Crystal record: CoNiAl4 (R-3m)

CoNiAl4 was built from CoNiSi4 (R-3m; itself made from CoSi2 by substitution) by replacing Si by Al.

We optimised the atoms and lattice with plane-wave LDA in VASP, keeping the symmetry. For comparison we relaxed it with the machine-learned potential PET-OMat-S.

Computing times, on virtual CPUs of a shared server
Method | k-points | One run
LDA (VASP) | 11×11×11 | 2.4 min on 1 CPU
PET-OMat-S | n/a | under 1 s on 1 CPU
One run is the wall time to compute the 6-atom cell from scratch, at fixed geometry with those k-points, plus any analysis of its bands, orbitals and charges, which differs between methods.

The density of states is a broadened average over interpolated bands, and can be 20% or more from the value at the Fermi level itself. The properties listed below are for a state with no moment on Co or Ni.

{"space_group": "R-3m (No. 166, hexagonal axes)", "abc_angstrom": [3.936, 3.936, 19.369], "angles": [90, 90, 120], "sites": [["Al", "6c", 0, 0, 0.1237], ["Al", "6c", 0, 0, 0.3739], ["Co", "3a", 0, 0, 0], ["Ni", "3b", 0, 0, 0.5]]}

Formation energy (eV/atom): LDA gives −0.419, PET-OMat-S gives −0.374
Volume per atom (Å³): LDA gives 14.44, PET-OMat-S gives 15.16
Bulk modulus (GPa): PET-OMat-S gives 111
Density of states at E_F (states/eV per atom): LDA gives 0.51

It has no band gap in LDA.

At 0 K, PET-OMat-S finds no imaginary vibration in a supercell of 48 atoms.